Crystal record: LaSc2ZnN (P4/mmm)

LaSc2ZnN was built from YSc2ZnN (P4/mmm) by replacing Y by La.

Method
We optimised the atoms and lattice with plane-wave PBEsol in VASP, keeping the symmetry. For comparison we relaxed it with the hybrid HSE06 (our DFT code) and the machine-learned potential MACE-MPA-0.

Computing times, on virtual CPUs of a shared AMD EPYC server
Method | k-points | One run
PBEsol (VASP) | 8×8×8 | not given
mBEEF (VASP) | 8×8×8 | not given
r2SCAN (our DFT code) | 8×8×8 | 22 s on 1 CPU
HISS (our DFT code) | 7×7×7 | 40 s on 4 CPUs
HSE06 (our DFT code) | 7×7×7 | 23 s on 4 CPUs
MACE-MPA-0 | n/a | under 1 s on 1 CPU
One run is the wall time to compute the 5-atom cell from scratch, at fixed geometry with those k-points, plus any analysis of its bands, orbitals and charges, which differs between methods.

A machine-learned potential finds that this structure, once disturbed, distorts and gains at least 35 meV per atom. HSE06 tends to make a metal's bands too wide and its moments too large, so a GGA is often nearer to measurement. The density of states is a broadened average over interpolated bands, and can be 20% or more from the value at the Fermi level itself.

Structure
The crystal is tetragonal (P4/mmm). Its primitive cell in JSON:
{"lattice_angstrom": [[4.4301, 0.0, 0.0], [0.0, 4.4301, 0.0], [0.0, 0.0, 4.9695]], "species": ["N", "Sc", "Sc", "Zn", "La"], "fractional": [[0.0, 0.0, 0.5], [0.0, 0.5, 0.5], [0.5, 0.0, 0.5], [0.5, 0.5, 0.0], [0.0, 0.0, 0.0]]}

Properties
Property | Method and value
Formation energy (eV/atom) | PBEsol gives −0.817, HSE06 gives −0.814, MACE-MPA-0 gives −0.795
Volume per atom (Å³) | PBEsol gives 19.51, HSE06 gives 20.21, MACE-MPA-0 gives 20.10
Bulk modulus (GPa) | HSE06 gives 88, MACE-MPA-0 gives 84
Density of states at E_F (states/eV per atom) | PBEsol gives 0.85, HSE06 gives 0.54
Shear modulus (GPa) | HSE06 gives 54, MACE-MPA-0 gives 44

It has no band gap in PBEsol. It has none in HISS or HSE06 either.

Stability
At 0 K, PBEsol in our DFT code finds no imaginary vibration at the zone centre, though MACE-MPA-0 finds it unstable, with imaginary vibration in a supercell of 40 atoms (down to 85i cm⁻¹).